Relaxed structures: Nb5CN4

In Nb5CN4, every Nb atom was replaced by Ti or Zr. Each began in the structure of Nb5CN4, and the atoms and the lattice relaxed within its symmetry.

Nb5CN4 (P-6m2), relaxed in r2SCAN (our DFT code):
{"group": "P-6m2", "cell": {"a": 2.973, "c": 14.344}, "sites": [["C", "1a", 0, 0, 0], ["N", "2g", 0, 0, 0.2027], ["N", "2g", 0, 0, 0.4005], ["Nb", "1d", "1/3", "2/3", 0.5], ["Nb", "2h", "1/3", "2/3", 0.099], ["Nb", "2h", "1/3", "2/3", 0.3]]}

Nb5CN4 (P-6m2), relaxed in vdW-DF-cx (SIESTA):
{"group": "P-6m2", "cell": {"a": 2.963, "c": 14.329}, "sites": [["C", "1a", 0, 0, 0], ["N", "2g", 0, 0, 0.2026], ["N", "2g", 0, 0, 0.4005], ["Nb", "1d", "1/3", "2/3", 0.5], ["Nb", "2h", "1/3", "2/3", 0.0993], ["Nb", "2h", "1/3", "2/3", 0.3]]}

Ti5CN4 (P-6m2), spin-polarized, relaxed in PBEsol (our DFT code):
{"group": "P-6m2", "cell": {"a": 2.896, "c": 13.386}, "sites": [["C", "1a", 0, 0, 0], ["N", "2g", 0, 0, 0.2032], ["N", "2g", 0, 0, 0.4007], ["Ti", "1d", "1/3", "2/3", 0.5], ["Ti", "2h", "1/3", "2/3", 0.1], ["Ti", "2h", "1/3", "2/3", 0.3002]]}

Zr5CN4 (P-6m2), relaxed in PBEsol (our DFT code):
{"group": "P-6m2", "cell": {"a": 3.132, "c": 14.475}, "sites": [["C", "1a", 0, 0, 0], ["N", "2g", 0, 0, 0.2038], ["N", "2g", 0, 0, 0.4005], ["Zr", "1d", "1/3", "2/3", 0.5], ["Zr", "2h", "1/3", "2/3", 0.0992], ["Zr", "2h", "1/3", "2/3", 0.3]]}

Zr5CN4 (P-6m2), relaxed in vdW-DF-cx (SIESTA):
{"group": "P-6m2", "cell": {"a": 3.143, "c": 14.555}, "sites": [["C", "1a", 0, 0, 0], ["N", "2g", 0, 0, 0.2038], ["N", "2g", 0, 0, 0.4005], ["Zr", "1d", "1/3", "2/3", 0.5], ["Zr", "2h", "1/3", "2/3", 0.0992], ["Zr", "2h", "1/3", "2/3", 0.3001]]}

Zr5CN4 (P-6m2), held on the lattice of Nb5CN4, relaxed in r2SCAN (our DFT code):
{"group": "P-6m2", "cell": {"a": 2.973, "c": 14.344}, "sites": [["C", "1a", 0, 0, 0], ["N", "2g", 0, 0, 0.2029], ["N", "2g", 0, 0, 0.4001], ["Zr", "1d", "1/3", "2/3", 0.5], ["Zr", "2h", "1/3", "2/3", 0.0994], ["Zr", "2h", "1/3", "2/3", 0.3001]]}

Zr5CN4 (P-6m2), held on the lattice of Nb5CN4, relaxed in PBEsol (our DFT code):
{"group": "P-6m2", "cell": {"a": 2.953, "c": 14.257}, "sites": [["C", "1a", 0, 0, 0], ["N", "2g", 0, 0, 0.203], ["N", "2g", 0, 0, 0.4003], ["Zr", "1d", "1/3", "2/3", 0.5], ["Zr", "2h", "1/3", "2/3", 0.0996], ["Zr", "2h", "1/3", "2/3", 0.3002]]}
